Orthorhombic SmMn2BSi from first principles

The starting structure is that of DyRe2SiC (Cmcm), with Dy replaced by Sm, Re replaced by Mn, and C replaced by B.

Method
VASP relaxed the atoms and the lattice in PBE, with PBE PAW potentials (B, Si, Mn_pv, Sm_3), a 520 eV cutoff, Gaussian smearing of 0.1 eV and 7×7×4 k-points along the computed cell's own vectors. The spins are collinear and spin–orbit coupling is left out, so no moment has an orbital part. An atom's moment is the part within a sphere round it, so the atoms' moments needn't add up to the cell's. In a test, such moments on V to Ni lay typically 0.2 to 0.4 μB from measured ordered moments. In a test, a search of spin orders like the one below ended with antiparallel spins for three in four known antiferromagnets, and with parallel ones for seven in eight ferromagnets.

Computing times, on virtual CPUs of a shared Intel Xeon server
Method | k-points | Work | Runs | Total CPU time
PBE (VASP) | 7×7×4 | 1 cell of 10 atoms, relaxed | 7 | 2.2 h
A total includes any relaxation, mostly from another method's geometry, and further runs for band edges, spin states, other properties or references, whose cells and meshes can differ.

The 4f electrons of Sm are frozen in the core, as in Sm³⁺, so no computed moment includes theirs. By Hund's rules the free ion has 0.71 μB, from spin and orbit together, and a crystal's field can lower that. The PBE formation energy is against the pure elements, each relaxed by the same method, and has no fitted corrections. In a test on known compounds, such values lay typically 0.05 eV per atom from measured enthalpies, and over 0.18 in one case of ten. It doesn't show whether the crystal is stable against other compounds.

Structure
The crystal is orthorhombic, Cmcm (No. 63), with a = 3.967 Å, b = 10.589 Å, c = 6.973 Å. These and the sites are of the conventional cell, and the computed one has 10 atoms.

Element | Site | Position | Spin moment in PBE, without the 4f electrons of Sm (μB)
B | 4a | 0, 0, 0 | −0.10
Si | 4c | 0, 0.7394, 1/4 | −0.05
Mn | 8f | 0, 0.1771, 0.0732 | 1.24
Sm | 4c | 0, 0.4558, 1/4 | −0.05

Results
Property | Method and value
Net spin moment of the 10-atom cell, without the 4f electrons of Sm | PBE gives 4.56 μB
Formation energy | PBE gives −0.345 eV/atom
Volume | PBE gives 14.65 Å³ per atom

In PBE the state given has parallel spins, and no gap or one of under 0.1 eV. Its spins started with sizes of 4 μB on Mn. The crystal was first relaxed from a start with parallel spins, and two other patterns of signs were then tried at that geometry. The first state is the one given. The nearest other had antiparallel spins that cancel, and lay 21 meV per atom of Mn above it. An order that wasn't tried may lie lower. The relaxation kept the symmetry of the atoms and their starting spins. Any distortions of under 0.02 Å were then averaged out.